Relaxed structures: VPt2Pd

One point defect at a time was put into VPt2Pd: Pd vacancy; V-on-Pd antisite; N interstitial. The perfect cell has 32 atoms. Its lattice was held, and the atoms relaxed.

VPt2Pd (P4/mmm), spin-polarized, relaxed in r2SCAN:
{"group": "P4/mmm", "cell": {"a": 3.896, "c": 3.875}, "sites": [["Pd", "1c", 0.5, 0.5, 0], ["Pt", "2e", 0, 0.5, 0.5], ["V", "1a", 0, 0, 0]]}

VPt2Pd (P4/mmm), spin-polarized, relaxed in PBEsol:
{"group": "P4/mmm", "cell": {"a": 3.865, "c": 3.841}, "sites": [["Pd", "1c", 0.5, 0.5, 0], ["Pt", "2e", 0, 0.5, 0.5], ["V", "1a", 0, 0, 0]]}

VPt2Pd (P4/mmm), spin-polarized, relaxed in r2SCAN+rVV10:
{"group": "P4/mmm", "cell": {"a": 3.883, "c": 3.856}, "sites": [["Pd", "1c", 0.5, 0.5, 0], ["Pt", "2e", 0, 0.5, 0.5], ["V", "1a", 0, 0, 0]]}

A neutral Pd vacancy in VPt2Pd (P4/mmm), 32-atom cell, spin-polarized, relaxed in r2SCAN:
{"group": "I4/mmm", "cell": {"a": 7.792, "c": 15.5}, "sites": [["Pd", "2a", 0, 0, 0], ["Pd", "4c", 0, 0.5, 0], ["Pd", "4d", 0, 0.5, 0.25], ["Pd", "4e", 0, 0, 0.2516], ["Pt", "16n", 0, 0.2463, 0.3797], ["Pt", "16n", 0, 0.2497, 0.1245], ["V", "8f", 0.25, 0.25, 0.25], ["V", "8h", 0.2428, 0.2428, 0.5]]}

A neutral Pd vacancy in VPt2Pd (P4/mmm), 32-atom cell, spin-polarized, relaxed in PBEsol:
{"group": "I4/mmm", "cell": {"a": 7.731, "c": 15.364}, "sites": [["Pd", "2a", 0, 0, 0], ["Pd", "4c", 0, 0.5, 0], ["Pd", "4d", 0, 0.5, 0.25], ["Pd", "4e", 0, 0, 0.2519], ["Pt", "16n", 0, 0.2467, 0.3793], ["Pt", "16n", 0, 0.2497, 0.1255], ["V", "8f", 0.25, 0.25, 0.25], ["V", "8h", 0.2434, 0.2434, 0.5]]}

A neutral Pd vacancy in VPt2Pd (P4/mmm), 32-atom cell, spin-polarized, relaxed in r2SCAN+rVV10:
{"group": "I4/mmm", "cell": {"a": 7.766, "c": 15.422}, "sites": [["Pd", "2b", 0, 0, 0.5], ["Pd", "4c", 0, 0.5, 0], ["Pd", "4d", 0, 0.5, 0.25], ["Pd", "4e", 0, 0, 0.2485], ["Pt", "16n", 0, 0.2463, 0.1203], ["Pt", "16n", 0, 0.2497, 0.3754], ["V", "8f", 0.25, 0.25, 0.25], ["V", "8h", 0.2429, 0.2429, 0]]}

A neutral V-on-Pd antisite in VPt2Pd (P4/mmm), 32-atom cell, spin-polarized, relaxed in r2SCAN:
{"group": "I4/mmm", "cell": {"a": 7.792, "c": 15.5}, "sites": [["Pd", "2a", 0, 0, 0], ["Pd", "4c", 0, 0.5, 0], ["Pd", "4d", 0, 0.5, 0.25], ["Pd", "4e", 0, 0, 0.2518], ["Pt", "16n", 0, 0.2485, 0.3792], ["Pt", "16n", 0, 0.2498, 0.1258], ["V", "2b", 0, 0, 0.5], ["V", "8f", 0.25, 0.25, 0.25], ["V", "8h", 0.2458, 0.2458, 0]]}

A neutral V-on-Pd antisite in VPt2Pd (P4/mmm), 32-atom cell, spin-polarized, relaxed in PBEsol:
{"group": "I4/mmm", "cell": {"a": 7.731, "c": 15.364}, "sites": [["Pd", "2a", 0, 0, 0], ["Pd", "4c", 0, 0.5, 0], ["Pd", "4d", 0, 0.5, 0.25], ["Pd", "4e", 0, 0, 0.251], ["Pt", "16n", 0, 0.2486, 0.3786], ["Pt", "16n", 0, 0.2498, 0.1256], ["V", "2b", 0, 0, 0.5], ["V", "8f", 0.25, 0.25, 0.25], ["V", "8h", 0.2477, 0.2477, 0.5]]}

A neutral V-on-Pd antisite in VPt2Pd (P4/mmm), 32-atom cell, spin-polarized, relaxed in r2SCAN+rVV10:
{"group": "I4/mmm", "cell": {"a": 7.766, "c": 15.422}, "sites": [["Pd", "2b", 0, 0, 0.5], ["Pd", "4c", 0, 0.5, 0], ["Pd", "4d", 0, 0.5, 0.25], ["Pd", "4e", 0, 0, 0.2483], ["Pt", "16n", 0, 0.2486, 0.121], ["Pt", "16n", 0, 0.2498, 0.3742], ["V", "2a", 0, 0, 0], ["V", "8f", 0.25, 0.25, 0.25], ["V", "8h", 0.2459, 0.2459, 0.5]]}

A neutral N interstitial in VPt2Pd (P4/mmm), 32-atom cell, spin-polarized, relaxed in r2SCAN:
{"group": "Immm", "cell": {"a": 7.792, "b": 7.792, "c": 15.5}, "sites": [["N", "2b", 0, 0.5, 0.5], ["Pd", "4e", 0.2323, 0, 0], ["Pd", "4f", 0.2484, 0, 0.5], ["Pd", "8m", 0.2474, 0, 0.2514], ["Pt", "4i", 0, 0, 0.1277], ["Pt", "4i", 0, 0, 0.3758], ["Pt", "4j", 0, 0.5, 0.1237], ["Pt", "4j", 0, 0.5, 0.3649], ["Pt", "16o", 0.2477, 0.2511, 0.1258], ["V", "4g", 0, 0.2536, 0], ["V", "4h", 0, 0.2498, 0.5], ["V", "8l", 0, 0.2485, 0.2503]]}

A neutral N interstitial in VPt2Pd (P4/mmm), 32-atom cell, spin-polarized, relaxed in PBEsol:
{"group": "Immm", "cell": {"a": 7.731, "b": 7.731, "c": 15.364}, "sites": [["N", "2b", 0, 0.5, 0.5], ["Pd", "4e", 0.2277, 0, 0], ["Pd", "4f", 0.2483, 0, 0.5], ["Pd", "8m", 0.2454, 0, 0.2527], ["Pt", "4i", 0, 0, 0.1295], ["Pt", "4i", 0, 0, 0.3766], ["Pt", "4j", 0, 0.5, 0.1236], ["Pt", "4j", 0, 0.5, 0.3619], ["Pt", "16o", 0.2482, 0.2502, 0.1255], ["V", "4g", 0, 0.2525, 0], ["V", "4h", 0, 0.2545, 0.5], ["V", "8l", 0, 0.2491, 0.2496]]}

A neutral N interstitial in VPt2Pd (P4/mmm), 32-atom cell, spin-polarized, relaxed in r2SCAN+rVV10:
{"group": "Immm", "cell": {"a": 7.766, "b": 7.766, "c": 15.422}, "sites": [["N", "2b", 0, 0.5, 0.5], ["Pd", "4e", 0.232, 0, 0], ["Pd", "4f", 0.2487, 0, 0.5], ["Pd", "8m", 0.2472, 0, 0.2515], ["Pt", "4i", 0, 0, 0.1279], ["Pt", "4i", 0, 0, 0.3758], ["Pt", "4j", 0, 0.5, 0.1239], ["Pt", "4j", 0, 0.5, 0.3646], ["Pt", "16o", 0.2478, 0.2509, 0.1257], ["V", "4g", 0, 0.2535, 0], ["V", "4h", 0, 0.2495, 0.5], ["V", "8l", 0, 0.2485, 0.2501]]}
